Relaxed structures from a DFT study of Ag on Si's site in SiO2 (P3221)

They can include metastable forms and reference structures, such as a clean host or a free molecule. Learned potentials proposed many of the starting structures, and made any amorphous part.

A periodic cell (AgO48Si23, charge -1), relaxed in r2SCAN:
72
Lattice="-4.9196 -8.521 0 -9.8392 0 0 0 0 -10.8317" pbc="T T T"
Si -8.55 -6.318 -10.768
Si -3.581 -6.178 -10.826
Si -10.94 -2.015 -10.813
O -11.962 -5.903 -10.209
O -4.66 -1.807 -10.203
O -9.514 -1.816 -10.089
O -7.16 -6.002 -10.018
O -9.604 -6.948 -9.734
O -4.637 -6.532 -9.662
O -7.1 -2.686 -9.718
O -2.177 -2.544 -9.737
Si -11.095 -6.735 -9.089
Si -3.606 -2.237 -9.061
Si -8.544 -2.565 -9.012
Si -6.043 -6.355 -8.911
O -11.788 -8.144 -8.83
O -9.194 -4 -8.604
O -4.092 -3.561 -8.291
O -6.403 -7.78 -8.235
O -3.444 -1.033 -8.004
O -10.898 -5.755 -7.796
O -6.019 -5.204 -7.768
O -8.479 -1.87 -7.573
Si -10.022 -4.506 -7.296
Ag -13.136 -8.519 -7.214
Si -2.493 -0.009 -7.22
Si -5.106 -4.028 -7.115
O -13.391 -6.649 -6.851
O -10.94 -3.332 -6.644
O -5.993 -2.79 -6.61
O -8.368 -7.476 -6.483
O -1.547 -0.774 -6.161
O -9.007 -4.963 -6.117
O -4.271 -4.53 -5.811
O -6.796 -0.347 -5.651
Si -10.972 -2.187 -5.495
Si -8.523 -6.31 -5.384
Si -3.616 -5.965 -5.407
Si -6.152 -1.768 -5.344
O -9.557 -1.976 -4.768
O -7.091 -6.031 -4.701
O -12.015 -5.84 -4.696
O -4.648 -1.584 -4.719
O -2.22 -2.564 -4.365
O -4.585 -6.728 -4.335
O -9.576 -6.762 -4.25
O -7.035 -2.55 -4.202
Si -3.624 -2.216 -3.655
Si -11.026 -6.489 -3.598
Si -6.015 -6.539 -3.616
Si -8.504 -2.319 -3.595
O -6.481 -7.942 -2.97
O -4.179 -3.59 -3.025
O -11.572 -7.84 -2.916
O -8.94 -3.702 -2.882
O -8.527 -1.115 -2.5
O -5.934 -5.451 -2.43
O -10.893 -5.398 -2.409
O -3.417 -1.165 -2.437
Si -9.937 -4.288 -1.759
Si -5.048 -4.243 -1.843
Si -7.589 0 -1.795
Si -2.501 -0.008 -1.792
O -8.332 -7.362 -1.16
O -6.028 -3.156 -1.188
O -10.842 -3.089 -1.179
O -13.415 -7.388 -1.081
O -4.041 -4.811 -0.721
O -6.655 -0.702 -0.683
O -9.065 -4.927 -0.569
O -1.582 -0.606 -0.603
Si -6.123 -2.057 -0.004

A periodic cell (AgO48Si23, charge -1, atomic moments summing to 1.8 μB), relaxed in r2SCAN:
72
Lattice="-4.9196 -8.521 0 -9.8392 0 0 0 0 -10.8317" pbc="T T T"
Si -8.517 -6.295 -10.787
Si -13.422 -6.209 -10.809
Si -6.145 -2.061 -10.811
Si -10.947 -2.021 -10.825
O -11.955 -5.993 -10.185
O -4.684 -1.807 -10.176
O -7.117 -5.976 -10.059
O -9.523 -1.837 -10.105
O -2.193 -2.543 -9.754
O -9.551 -6.91 -9.719
O -7.128 -2.675 -9.691
O -4.625 -6.579 -9.64
Si -11.026 -6.727 -9.056
Si -3.61 -2.24 -9.054
Si -8.587 -2.586 -8.991
Si -6.041 -6.359 -8.913
O -11.597 -8.194 -8.717
O -9.236 -4.046 -8.646
O -4.07 -3.578 -8.287
O -6.452 -7.77 -8.249
O -3.456 -1.043 -7.989
O -10.905 -5.761 -7.758
O -6.027 -5.195 -7.784
O -8.59 -1.906 -7.562
Si -10.021 -4.496 -7.295
Ag -8.1 0 -7.216
Si -2.512 -0.005 -7.216
Si -5.102 -4.033 -7.123
O -13.501 -6.614 -6.863
O -5.995 -2.774 -6.662
O -10.951 -3.334 -6.639
O -8.382 -7.471 -6.471
O -1.573 -0.768 -6.153
O -8.993 -4.945 -6.124
O -4.319 -4.483 -5.769
O -6.655 -0.322 -5.733
Si -10.971 -2.177 -5.503
Si -8.531 -6.296 -5.381
Si -3.664 -5.942 -5.43
Si -6.102 -1.791 -5.376
O -9.552 -1.945 -4.786
O -7.112 -6.012 -4.678
O -12.046 -5.853 -4.727
O -4.621 -1.62 -4.721
O -2.195 -2.574 -4.35
O -9.603 -6.744 -4.263
O -4.6 -6.702 -4.321
O -7.036 -2.504 -4.239
Si -11.057 -6.477 -3.618
Si -6.026 -6.524 -3.602
Si -8.506 -2.308 -3.617
Si -3.601 -2.237 -3.639
O -6.482 -7.936 -2.972
O -4.158 -3.598 -2.984
O -11.582 -7.839 -2.93
O -8.947 -3.696 -2.918
O -8.518 -1.124 -2.503
O -10.92 -5.381 -2.434
O -5.938 -5.443 -2.408
O -3.417 -1.163 -2.439
Si -9.943 -4.283 -1.789
Si -5.04 -4.249 -1.808
Si -7.589 -0.003 -1.797
Si -2.499 -0.008 -1.796
O -8.331 -7.365 -1.16
O -6.027 -3.16 -1.163
O -10.85 -3.093 -1.194
O -13.423 -7.394 -1.089
O -4.041 -4.828 -0.679
O -6.667 -0.697 -0.666
O -9.059 -4.928 -0.61
O -1.576 -0.608 -0.613

A periodic cell (AgO48Si23, charge -2, atomic moments summing to 0.9 μB), relaxed in r2SCAN:
72
Lattice="-4.9196 -8.521 0 -9.8392 0 0 0 0 -10.8317" pbc="T T T"
Si -13.387 -6.249 -10.793
Si -6.144 -1.96 -10.708
O -9.486 -2.023 -10.39
O -11.874 -6.086 -10.263
O -6.953 -5.937 -10.218
O -4.633 -1.731 -10.183
O -2.179 -2.578 -9.775
O -9.354 -6.709 -9.691
O -4.515 -6.585 -9.542
O -7.124 -2.487 -9.548
Si -10.87 -6.746 -9.127
Si -3.589 -2.229 -9.062
Si -6.008 -6.374 -8.96
Si -8.671 -2.389 -9.01
O -11.215 -8.257 -8.814
O -9.147 -3.894 -8.537
O -6.511 -7.778 -8.361
O -4.112 -3.564 -8.329
O -3.409 -1.071 -7.973
O -10.913 -5.693 -7.862
O -9.028 -1.386 -7.869
O -6.053 -5.204 -7.843
Ag -12.667 -8.222 -7.349
Si -10.027 -4.457 -7.303
Si -7.393 -8.518 -7.235
Si -5.121 -4.061 -7.154
O -10.98 -3.327 -6.626
O -6.018 -2.835 -6.62
O -8.315 -7.413 -6.524
O -4.305 -7.234 -6.332
O -9.043 -4.952 -6.107
O -1.651 -0.767 -6.093
O -4.248 -4.655 -5.926
O -6.426 -0.262 -5.698
Si -10.967 -2.163 -5.497
Si -8.519 -6.296 -5.394
Si -6.033 -1.744 -5.383
Si -3.813 -6.123 -5.332
O -12.078 -6.048 -4.889
O -9.515 -1.919 -4.854
O -4.516 -1.782 -4.78
O -7.119 -5.968 -4.65
O -9.58 -6.817 -4.298
O -2.116 -2.631 -4.279
O -7 -2.437 -4.231
O -4.577 -6.381 -3.915
Si -11.075 -6.567 -3.737
Si -8.491 -2.269 -3.665
Si -3.56 -2.312 -3.622
Si -6.107 -6.396 -3.465
O -8.971 -3.659 -2.993
O -6.504 -7.871 -2.946
O -11.605 -7.849 -2.92
O -4.197 -3.604 -2.893
O -10.93 -5.391 -2.617
O -3.429 -1.158 -2.486
O -8.554 -1.113 -2.521
O -6.164 -5.32 -2.259
Si -9.982 -4.305 -1.915
Si -7.621 -0.008 -1.801
Si -2.518 -0.022 -1.815
Si -5.103 -4.224 -1.706
O -10.99 -3.198 -1.299
O -8.342 -7.388 -1.16
O -13.48 -7.431 -1.071
O -6.029 -3.126 -1.003
O -9.046 -4.922 -0.751
O -6.674 -0.667 -0.68
O -1.599 -0.675 -0.664
O -4.069 -4.88 -0.645
Si -10.982 -2.117 -0.097
Si -8.407 -6.217 -0.041

A periodic cell (AgO48Si23, charge -3), relaxed in r2SCAN:
72
Lattice="-4.9196 -8.521 0 -9.8392 0 0 0 0 -10.8317" pbc="T T T"
Si -3.657 -6.227 -10.819
Si -10.905 -1.983 -10.791
Si -6.265 -1.659 -10.502
O -11.976 -6.282 -10.287
O -4.64 -1.589 -10.214
O -9.495 -1.91 -10.061
O -7.124 -5.965 -10.011
O -9.492 -7.086 -9.912
O -2.198 -2.312 -9.699
O -4.668 -6.578 -9.618
O -7.158 -2.654 -9.54
Si -10.997 -7.168 -9.3
O -6.512 -0.184 -9.283
Si -3.642 -2.004 -9.048
Si -8.649 -2.711 -8.885
Si -6.037 -6.271 -8.832
O -9.308 -4.245 -8.773
O -4.078 -3.348 -8.282
O -6.495 -7.608 -8.059
O -10.869 -6.215 -7.955
O -3.542 -0.788 -7.988
O -6.01 -5.004 -7.83
Si -10.028 -4.91 -7.471
O -8.83 -2.165 -7.437
Si -5.101 -3.848 -7.123
Ag -8.378 -0.136 -7.118
Si -2.394 -0.086 -7.11
O -3.88 -6.622 -6.867
O -10.951 -3.846 -6.642
O -5.994 -2.628 -6.602
O -1.464 -1.222 -6.492
O -8.874 -5.388 -6.431
O -7.975 -7.804 -5.896
O -4.242 -4.344 -5.841
Si -10.918 -2.545 -5.667
O -6.486 -0.126 -5.625
Si -3.681 -5.859 -5.525
Si -8.418 -6.396 -5.273
Si -6.049 -1.584 -5.323
O -12.021 -5.813 -4.872
O -9.558 -2.302 -4.855
O -4.543 -1.642 -4.675
O -7.142 -5.754 -4.519
O -2.185 -2.747 -4.476
O -9.582 -6.663 -4.205
O -4.569 -6.368 -4.239
O -6.992 -2.374 -4.198
Si -11.092 -6.39 -3.702
Si -8.494 -2.267 -3.66
Si -3.491 -2.262 -3.66
Si -5.974 -6.239 -3.498
O -6.303 -7.734 -2.979
O -11.668 -7.651 -2.893
O -4.11 -3.461 -2.781
O -8.694 -0.921 -2.761
O -8.83 -3.551 -2.733
O -10.932 -5.201 -2.589
O -3.098 -1.112 -2.581
O -5.945 -5.214 -2.256
Si -7.198 -8.467 -1.867
Si -12.686 -8.418 -1.909
Si -9.937 -4.237 -1.786
Si -5.054 -4.018 -1.58
O -13.648 -7.32 -1.187
O -8.151 -7.342 -1.236
O -10.886 -3.122 -1.103
O -5.989 -2.957 -0.877
O -6.915 -0.693 -0.828
O -9.103 -5.013 -0.66
O -1.381 -0.567 -0.673
O -4.018 -4.753 -0.54
Si -8.451 -6.326 -0.011

A periodic cell (AgO48Si23, charge -2, atomic moments summing to 0.9 μB), relaxed in r2SCAN:
72
Lattice="-4.9196 -8.521 0 -9.8392 0 0 0 0 -10.8317" pbc="T T T"
Si -10.919 -1.946 -10.776
Si -6.253 -1.653 -10.524
O -11.949 -6.24 -10.304
O -4.648 -1.533 -10.195
O -7.102 -5.996 -10.045
O -9.511 -1.851 -10.023
O -9.478 -7.087 -9.877
O -2.202 -2.277 -9.677
O -4.624 -6.614 -9.643
O -7.149 -2.642 -9.564
Si -10.997 -7.131 -9.295
O -6.563 -0.135 -9.233
Si -3.656 -2 -9.042
Si -6.019 -6.336 -8.891
Si -8.627 -2.683 -8.906
O -9.303 -4.183 -8.73
O -4.11 -3.374 -8.34
O -6.454 -7.687 -8.122
O -10.876 -6.172 -7.948
O -3.563 -0.834 -7.923
O -5.964 -5.116 -7.835
Si -10.034 -4.877 -7.448
O -8.706 -2.107 -7.441
Si -5.077 -3.931 -7.17
Ag -8.354 -0.161 -7.09
Si -2.387 -0.092 -7.119
O -13.607 -6.732 -6.772
O -10.956 -3.804 -6.634
O -6.014 -2.765 -6.605
O -1.403 -1.183 -6.489
O -8.881 -5.352 -6.41
O -7.947 -7.762 -5.928
O -4.17 -4.402 -5.915
O -6.661 -0.29 -5.782
Si -10.962 -2.522 -5.64
Si -3.623 -5.87 -5.464
Si -6.12 -1.717 -5.362
Si -8.393 -6.367 -5.272
O -11.965 -5.809 -4.835
O -9.602 -2.295 -4.822
O -4.637 -1.585 -4.694
O -7.112 -5.729 -4.529
O -2.275 -2.7 -4.511
O -9.554 -6.67 -4.202
O -4.546 -6.345 -4.206
O -7.044 -2.44 -4.211
Si -11.044 -6.383 -3.652
Si -3.568 -2.211 -3.676
Si -8.53 -2.294 -3.63
Si -5.97 -6.228 -3.484
O -11.639 -7.701 -2.953
O -6.312 -7.726 -2.983
O -4.17 -3.434 -2.824
O -8.855 -3.576 -2.71
O -8.674 -0.939 -2.743
O -3.151 -1.073 -2.605
O -10.926 -5.235 -2.51
O -5.961 -5.21 -2.237
Si -12.66 -8.414 -1.924
Si -7.23 -8.447 -1.879
Si -9.944 -4.234 -1.726
Si -5.064 -4.006 -1.589
O -8.195 -7.321 -1.261
O -13.604 -7.284 -1.234
O -10.885 -3.102 -1.07
O -5.977 -2.928 -0.885
O -6.888 -0.647 -0.814
O -1.417 -0.547 -0.68
O -9.104 -4.987 -0.591
O -4.016 -4.733 -0.556
Si -8.459 -6.334 -0.009
Si -3.625 -6.207 -0.019

A periodic cell (AgO108Si53, charge -3), relaxed in r2SCAN:
162
Lattice="7.3794 -4.2605 -10.8317 0 8.521 -10.8317 7.3794 4.2605 10.8317" pbc="T T T"
O 5.745 3.482 -16.908
Si 6.339 2.099 -16.325
O 7.773 2.315 -15.643
O 7.693 6.052 -14.979
Si 8.795 1.923 -14.466
Si 11.061 6.279 -14.522
Si 6.234 6.281 -14.365
O 8.214 0.586 -13.749
O 10.625 4.965 -13.703
O 5.691 4.947 -13.648
O 11.165 7.453 -13.378
O 8.78 3.099 -13.341
O 6.245 7.46 -13.259
Si 7.265 -0.037 -12.61
Si 9.67 4.243 -12.646
Si 4.786 4.233 -12.521
O 8.69 5.337 -11.965
O 6.299 1.075 -11.938
O 3.777 5.24 -11.79
O 8.211 -0.665 -11.471
O 10.574 3.59 -11.463
O 3.232 7.727 -11.518
O 13.04 7.794 -11.495
O 5.787 3.596 -11.419
O 8.097 7.851 -11.417
Si 6.229 2.191 -10.771
Si 8.634 6.458 -10.808
Si 3.662 6.433 -10.662
O 10.101 6.718 -10.184
O 7.678 2.343 -10.094
O 5.168 6.634 -10.098
O 10.156 1.698 -9.653
O 12.567 5.924 -9.713
O 7.745 -2.405 -9.591
O 5.168 1.763 -9.637
O 7.654 5.932 -9.642
O 2.641 5.933 -9.524
Si 6.206 6.181 -8.96
Si 11.144 6.235 -9.046
Si 6.322 -2.185 -8.887
Si 8.72 1.898 -8.944
Si 3.742 2.022 -8.935
Si 1.11 6.017 -8.936
O 3.452 8.796 -8.898
O 10.616 4.872 -8.371
O 8.213 9.095 -8.369
O 5.73 4.804 -8.272
O 13.139 9.206 -8.292
O 8.289 0.544 -8.198
O 11.272 7.384 -7.927
O 6.202 -0.97 -7.818
O 3.811 3.134 -7.767
O 8.776 3.088 -7.849
O 6.377 7.305 -7.822
O 0.766 6.7 -7.582
Si 9.733 4.205 -7.203
Ag 1.96 8.52 -7.201
Si 7.29 8.456 -7.193
Si 12.232 8.465 -7.197
Si 7.223 0.046 -7.062
Si 4.705 4.323 -7.106
O 8.225 -2.391 -6.834
O 6.287 1.339 -6.677
O 11.199 0.979 -6.594
O 13.591 5.134 -6.55
O 3.806 5.533 -6.578
O 8.829 5.325 -6.485
O 11.243 9.537 -6.482
O 6.359 9.579 -6.536
O 0.864 3.573 -6.151
O 10.708 3.527 -6.115
O 3.267 -0.72 -6.041
O 8.261 7.84 -6.043
O 5.589 3.703 -5.89
O 7.924 -0.258 -5.62
Si 11.166 2.126 -5.459
O 3.425 8.117 -5.53
Si 3.776 -2.088 -5.361
Si 8.521 -1.808 -5.42
Si 1.345 2.236 -5.406
Si 6.194 2.297 -5.382
Si 8.79 6.481 -5.355
Si 3.821 6.636 -5.334
O 10.043 -1.724 -4.82
O 12.604 2.367 -4.773
O 5.394 6.537 -4.839
O 5.212 -1.81 -4.708
O 2.792 2.471 -4.734
O 7.637 2.536 -4.688
O 10.265 6.724 -4.749
O 10.121 1.713 -4.3
O 12.719 5.948 -4.25
O 5.177 10.333 -4.271
O 5.222 1.656 -4.249
O 2.9 5.875 -4.165
O 10.124 10.239 -4.201
O 7.842 5.992 -4.143
Si 3.788 1.947 -3.57
Si 8.697 1.978 -3.597
Si 13.63 1.968 -3.593
Si 6.318 6.15 -3.615
Si 11.282 6.213 -3.591
Si 8.655 10.491 -3.583
O 3.219 0.589 -2.916
O 8.226 0.623 -2.87
O 13.165 0.583 -2.922
O 5.819 4.777 -2.938
O 10.732 4.846 -2.925
O 8.151 9.098 -2.944
O 13.676 3.116 -2.455
O 6.293 7.289 -2.462
O 8.692 11.64 -2.453
O 3.918 3.064 -2.404
O 8.851 3.107 -2.445
O 11.323 7.322 -2.415
Si 7.225 0.02 -1.759
Si 12.155 -0.036 -1.82
Si 4.841 4.229 -1.78
Si 9.782 4.231 -1.769
Si 7.202 8.441 -1.809
Si 2.292 -0.061 -1.75
O 3.889 5.378 -1.164
O 6.223 9.563 -1.205
O 1.398 1.082 -1.055
O 11.292 1.144 -1.133
O 6.33 1.207 -1.15
O 8.845 5.37 -1.121
O 10.691 3.61 -0.583
O 5.814 3.696 -0.61
O 8.129 7.819 -0.646
Si 6.324 2.312 0.039
Si 3.762 6.485 0.008
Si 6.212 10.678 -0.031
Si 11.248 2.235 0.061
Si 1.401 2.253 0.077
Si 8.66 6.471 0.053
O 2.883 2.541 0.619
O 7.838 2.47 0.596
O 7.675 10.861 0.575
O 12.688 2.488 0.715
O 5.205 6.763 0.678
O 10.079 6.757 0.756
O 7.619 5.884 1.144
O 10.243 1.706 1.221
O 5.389 1.882 1.238
Si 3.827 1.766 1.759
Si 8.761 1.943 1.812
Si 6.167 6.118 1.816
O 7.95 8.716 2.147
O 5.564 4.713 2.32
O 10.633 4.877 2.521
O 3.827 2.846 3.024
O 8.792 3.065 2.976
O 6.248 7.085 3.107
Si 4.713 4.065 3.547
Si 7.198 8.345 3.538
Si 9.713 4.196 3.654
O 8.77 5.302 4.338
O 5.767 3.585 4.687
Si 6.214 2.215 5.403
O 7.669 2.453 6.07
O 7.717 6.046 6.605

A periodic cell (AgO108Si53, charge -1), relaxed in r2SCAN:
162
Lattice="7.3794 -4.2605 -10.8317 0 8.521 -10.8317 7.3794 4.2605 10.8317" pbc="T T T"
O 5.768 3.575 -16.945
Si 6.275 2.17 -16.329
O 7.707 2.419 -15.65
O 7.747 6.076 -15.144
Si 8.715 1.957 -14.47
Si 6.297 6.265 -14.47
Si 11.167 6.329 -14.396
O 5.811 4.85 -13.864
O 8.11 0.625 -13.791
O 10.64 4.948 -13.765
O 8.779 3.127 -13.346
O 6.341 7.357 -13.278
O 11.3 7.379 -13.167
Si 4.858 4.252 -12.702
Si 9.684 4.274 -12.663
Si 7.173 0.005 -12.641
O 3.913 5.405 -12.108
O 6.229 1.139 -11.983
O 8.723 5.399 -12.008
O 8.107 -0.615 -11.49
O 10.592 3.645 -11.478
O 5.763 3.667 -11.498
O 3.261 7.837 -11.508
O 8.18 7.917 -11.468
O 13.193 7.94 -11.408
Si 3.787 6.456 -10.879
Si 8.716 -1.942 -10.805
Si 6.22 2.273 -10.829
Si 11.138 2.269 -10.839
Si 8.69 6.52 -10.843
O 7.692 2.456 -10.205
O 5.228 6.698 -10.201
O 10.161 6.746 -10.221
O 2.781 5.801 -9.8
O 10.149 1.756 -9.67
O 7.701 6.028 -9.665
O 12.627 6.01 -9.685
O 7.707 -2.405 -9.626
O 5.21 1.845 -9.647
Si 1.359 5.976 -9.062
Si 11.17 6.272 -9.054
Si 8.694 1.993 -9.026
Si 3.764 2.07 -8.97
Si 6.237 6.255 -9.022
Si 6.276 -2.163 -8.944
O 3.06 8.997 -8.822
O 10.64 4.914 -8.376
O 8.193 9.153 -8.367
O 8.188 0.635 -8.325
O 5.751 4.878 -8.339
O 13.158 9.211 -8.324
O 8.753 3.15 -7.9
O 6.31 7.397 -7.886
O 11.255 7.428 -7.927
O 6.314 -1.067 -7.751
O 3.822 3.206 -7.822
O 1.462 6.681 -7.633
Si 9.708 4.26 -7.233
Si 4.749 4.368 -7.17
Ag 1.762 8.526 -7.222
Si 7.24 8.524 -7.221
Si 12.198 8.525 -7.221
Si 7.215 0.126 -7.136
O 8.84 -2.41 -6.808
O 6.248 1.331 -6.651
O 13.699 5.337 -6.691
O 11.194 1.058 -6.617
O 3.864 5.578 -6.606
O 6.315 9.658 -6.561
O 8.772 5.376 -6.547
O 11.255 9.627 -6.521
O 3.258 -0.645 -6.06
O 0.813 3.633 -6.113
O 10.661 3.591 -6.118
O 8.183 7.89 -6.069
O 5.627 3.758 -5.95
O 8.062 -0.283 -5.81
O 3.083 8.061 -5.638
Si 11.143 2.195 -5.469
Si 3.791 -2.005 -5.388
Si 8.738 -1.707 -5.377
Si 1.32 2.273 -5.416
Si 6.191 2.354 -5.396
Si 8.69 6.515 -5.403
Si 3.699 6.622 -5.358
O 5.249 -1.744 -4.758
O 12.595 2.415 -4.802
O 2.777 2.506 -4.777
O 10.157 6.75 -4.775
O 7.652 2.565 -4.743
O 5.204 6.786 -4.739
O 10.159 -1.533 -4.639
O 12.618 5.932 -4.355
O 10.118 1.755 -4.301
O 5.221 1.755 -4.246
O 2.791 5.856 -4.219
O 7.681 6.038 -4.24
O 5.227 10.345 -4.246
O 10.161 10.3 -4.222
Si 11.196 6.222 -3.655
Si 3.764 2.003 -3.6
Si 8.681 2.014 -3.624
Si 13.603 1.994 -3.616
Si 6.211 6.272 -3.603
Si 8.692 10.532 -3.597
O 3.224 0.627 -2.96
O 8.176 0.631 -2.967
O 5.72 4.878 -2.958
O 10.659 4.858 -2.986
O 8.188 9.136 -2.965
O 13.15 0.602 -2.943
O 13.607 3.134 -2.469
O 11.327 7.344 -2.503
O 3.833 3.119 -2.439
O 8.798 3.109 -2.437
O 6.301 7.382 -2.425
O 8.727 11.66 -2.439
Si 2.31 -0.002 -1.778
Si 7.244 0.007 -1.805
Si 4.771 4.266 -1.804
Si 9.727 4.264 -1.806
Si 7.246 8.523 -1.802
Si 12.242 0.014 -1.741
O 6.296 1.149 -1.187
O 3.839 5.419 -1.173
O 8.804 5.421 -1.169
O 6.341 9.695 -1.165
O 1.41 1.147 -1.094
O 11.328 1.182 -1.113
O 5.714 3.65 -0.649
O 10.664 3.669 -0.63
O 8.174 7.897 -0.639
Si 6.205 2.255 -0.005
Si 11.195 2.303 0.041
Si 8.677 6.513 0.018
Si 6.297 10.784 0.03
O 7.672 2.485 0.637
O 2.789 2.692 0.611
O 5.211 6.783 0.647
O 12.615 2.588 0.747
O 10.11 6.774 0.701
O 7.747 10.971 0.705
O 5.195 1.739 1.127
O 7.642 5.96 1.13
O 10.152 1.775 1.156
Si 3.691 1.911 1.746
Si 8.689 2.009 1.794
Si 6.185 6.176 1.789
O 8.067 8.81 2.203
O 5.619 4.771 2.34
O 10.667 4.933 2.512
O 8.776 3.15 2.935
O 3.863 2.944 3.002
O 6.253 7.196 3.046
Si 7.219 8.402 3.528
Si 4.744 4.159 3.562
Si 9.709 4.266 3.624
O 8.755 5.379 4.287
O 5.75 3.653 4.73
Si 6.236 2.275 5.411
O 7.7 2.499 6.058
O 7.699 6.072 6.597

A periodic cell (AgO108Si53, charge +1, atomic moments summing to 1.8 μB), relaxed in r2SCAN:
162
Lattice="7.3794 -4.2605 -10.8317 0 8.521 -10.8317 7.3794 4.2605 10.8317" pbc="T T T"
O 5.762 3.597 -16.94
Si 6.244 2.189 -16.315
O 7.705 2.423 -15.666
O 7.707 6.055 -15.196
Si 6.255 6.251 -14.479
Si 8.649 1.954 -14.438
Si 11.159 6.31 -14.361
O 5.794 4.833 -13.872
O 8.061 0.607 -13.792
O 10.575 4.914 -13.814
O 8.721 3.124 -13.325
O 6.348 7.339 -13.292
O 11.281 7.336 -13.123
Si 4.826 4.252 -12.71
Si 9.646 4.265 -12.656
Si 7.114 0 -12.635
O 3.898 5.443 -12.138
O 6.191 1.15 -11.987
O 8.715 5.412 -12.011
O 8.062 -0.608 -11.479
O 10.588 3.644 -11.501
O 5.71 3.675 -11.488
O 3.196 7.869 -11.457
O 8.172 7.924 -11.478
O 13.178 7.954 -11.401
Si 3.783 6.476 -10.905
Si 8.653 -1.953 -10.833
Si 6.191 2.283 -10.829
Si 11.124 2.27 -10.848
Si 8.679 6.53 -10.842
O 7.673 2.48 -10.23
O 5.203 6.735 -10.2
O 10.143 6.756 -10.211
O 2.782 5.801 -9.809
O 10.131 1.765 -9.678
O 7.677 6.036 -9.674
O 12.605 6.011 -9.679
O 7.711 -2.419 -9.601
O 5.202 1.843 -9.631
Si 1.349 5.946 -9.116
Si 6.249 -2.182 -8.957
Si 8.67 2.013 -9.048
Si 3.744 2.057 -8.977
Si 6.219 6.269 -9.031
Si 11.144 6.269 -9.043
O 3.041 9.045 -8.824
O 8.153 0.64 -8.371
O 5.702 4.9 -8.351
O 10.616 4.9 -8.386
O 8.161 9.157 -8.373
O 13.148 9.193 -8.327
O 8.723 3.144 -7.899
O 6.272 7.407 -7.886
O 11.238 7.411 -7.906
O 6.317 -1.093 -7.754
O 3.786 3.201 -7.826
O 1.555 6.734 -7.68
Si 7.189 0.138 -7.181
Si 4.73 4.343 -7.19
Si 9.678 4.261 -7.239
Ag 1.961 8.528 -7.219
Si 7.222 8.526 -7.221
Si 12.173 8.525 -7.221
O 8.985 -2.445 -6.763
O 13.693 5.363 -6.687
O 11.165 1.069 -6.614
O 6.237 1.319 -6.639
O 8.742 5.385 -6.567
O 3.821 5.56 -6.6
O 6.271 9.646 -6.559
O 11.233 9.639 -6.541
O 3.229 -0.634 -6.055
O 0.765 3.624 -6.063
O 10.632 3.603 -6.114
O 8.156 7.893 -6.066
O 5.601 3.753 -5.959
O 8.09 -0.308 -5.887
O 3.023 7.999 -5.605
Si 11.121 2.213 -5.463
Si 3.759 -2.003 -5.401
Si 1.286 2.251 -5.391
Si 6.171 2.351 -5.388
Si 8.677 6.515 -5.416
Si 8.729 -1.675 -5.323
Si 3.713 6.52 -5.308
O 5.22 -1.746 -4.765
O 12.58 2.425 -4.809
O 2.746 2.497 -4.761
O 10.143 6.745 -4.787
O 7.631 2.576 -4.74
O 5.186 6.789 -4.719
O 10.151 -1.521 -4.61
O 10.098 1.757 -4.301
O 12.607 5.956 -4.331
O 5.198 1.751 -4.246
O 2.757 5.885 -4.169
O 7.666 6.036 -4.25
O 5.193 10.31 -4.246
O 10.139 10.288 -4.233
Si 11.167 6.225 -3.651
Si 3.743 1.99 -3.594
Si 8.664 2.024 -3.621
Si 13.567 1.979 -3.611
Si 6.22 6.265 -3.582
Si 8.676 10.514 -3.598
O 8.155 0.622 -3
O 13.084 0.586 -2.956
O 5.693 4.875 -2.966
O 10.641 4.855 -2.987
O 8.172 9.118 -2.963
O 3.209 0.616 -2.94
O 13.57 3.109 -2.451
O 11.278 7.356 -2.501
O 3.814 3.113 -2.437
O 8.778 3.103 -2.424
O 6.288 7.376 -2.41
O 8.714 11.632 -2.429
Si 2.267 -0.004 -1.783
Si 7.24 0.002 -1.821
Si 4.749 4.26 -1.805
Si 9.711 4.264 -1.803
Si 7.237 8.521 -1.79
Si 12.206 0.012 -1.729
O 6.286 1.141 -1.199
O 3.814 5.407 -1.173
O 8.781 5.427 -1.181
O 6.337 9.704 -1.161
O 1.343 1.138 -1.114
O 11.28 1.17 -1.107
O 5.692 3.645 -0.644
O 10.644 3.672 -0.622
O 8.149 7.907 -0.605
Si 6.222 2.255 -0.029
Si 11.171 2.301 0.042
Si 8.666 6.507 0.015
Si 6.255 10.791 0.029
O 7.67 2.485 0.634
O 2.762 2.636 0.559
O 5.202 6.768 0.631
O 12.612 2.568 0.721
O 10.102 6.776 0.692
O 7.713 10.976 0.732
O 5.191 1.735 1.112
O 7.638 5.953 1.136
O 10.148 1.783 1.179
Si 3.718 2.005 1.7
Si 8.68 2.012 1.804
Si 6.175 6.178 1.778
O 8.099 8.837 2.286
O 5.609 4.779 2.358
O 10.634 4.928 2.505
O 8.74 3.148 2.95
O 3.827 2.975 2.984
O 6.235 7.217 3.023
Si 4.732 4.189 3.583
Si 9.676 4.27 3.626
Si 7.188 8.393 3.574
O 8.718 5.384 4.286
O 5.698 3.629 4.749
Si 6.214 2.258 5.422
O 7.671 2.487 6.068
O 7.67 6.04 6.621
